Relaxed structures: PtTa2S4Se2

Hydrostatic pressure was applied to PtTa2S4Se2. The atoms and the lattice relaxed at each pressure.

PtTa2S4Se2 (C2/m), at 1.5 GPa, relaxed in r2SCAN+D3(BJ) (VASP):
{"group": "C2/m", "cell": {"a": 11.898, "b": 3.289, "c": 9.847, "beta": 114.09}, "sites": [["Pt", "2a", 0, 0, 0], ["S", "4i", 0.1644, 0.5, 0.5472], ["S", "4i", 0.2128, 0, 0.1247], ["Se", "4i", 0.0002, 0, 0.249], ["Ta", "4i", 0.1823, 0.5, 0.2937]]}

PtTa2S4Se2 (C2/m), at 1.5 GPa, relaxed in rev-vdW-DF2 (VASP):
{"group": "C2/m", "cell": {"a": 11.927, "b": 3.276, "c": 9.837, "beta": 114.12}, "sites": [["Pt", "2a", 0, 0, 0], ["S", "4i", 0.1645, 0.5, 0.5474], ["S", "4i", 0.2142, 0, 0.1235], ["Se", "4i", 0.002, 0, 0.7495], ["Ta", "4i", 0.1806, 0.5, 0.2918]]}

PtTa2S4Se2 (C2/m), at 3 GPa, relaxed in r2SCAN+D3(BJ) (VASP):
{"group": "C2/m", "cell": {"a": 11.686, "b": 3.273, "c": 9.763, "beta": 113.51}, "sites": [["Pt", "2a", 0, 0, 0], ["S", "4i", 0.1621, 0.5, 0.547], ["S", "4i", 0.2152, 0, 0.1234], ["Se", "4i", 0.0013, 0, 0.7501], ["Ta", "4i", 0.1832, 0.5, 0.2935]]}

PtTa2S4Se2 (C2/m), at 3 GPa, relaxed in rev-vdW-DF2 (VASP):
{"group": "C2/m", "cell": {"a": 11.716, "b": 3.259, "c": 9.752, "beta": 113.54}, "sites": [["Pt", "2a", 0, 0, 0], ["S", "4i", 0.1622, 0.5, 0.5472], ["S", "4i", 0.2166, 0, 0.1223], ["Se", "4i", 0.0036, 0, 0.7486], ["Ta", "4i", 0.1814, 0.5, 0.2916]]}

PtTa2S4Se2 (C2/m), at 6 GPa, relaxed in r2SCAN+D3(BJ) (VASP):
{"group": "C2/m", "cell": {"a": 11.384, "b": 3.244, "c": 9.639, "beta": 112.71}, "sites": [["Pt", "2a", 0, 0, 0], ["S", "4i", 0.1586, 0.5, 0.5464], ["S", "4i", 0.2187, 0, 0.1215], ["Se", "4i", 0.0034, 0, 0.7488], ["Ta", "4i", 0.1847, 0.5, 0.2932]]}

PtTa2S4Se2 (C2/m), at 6 GPa, relaxed in rev-vdW-DF2 (VASP):
{"group": "C2/m", "cell": {"a": 11.419, "b": 3.228, "c": 9.627, "beta": 112.8}, "sites": [["Pt", "2a", 0, 0, 0], ["S", "4i", 0.1586, 0.5, 0.5467], ["S", "4i", 0.2201, 0, 0.1203], ["Se", "4i", 0.006, 0, 0.7473], ["Ta", "4i", 0.1826, 0.5, 0.2913]]}
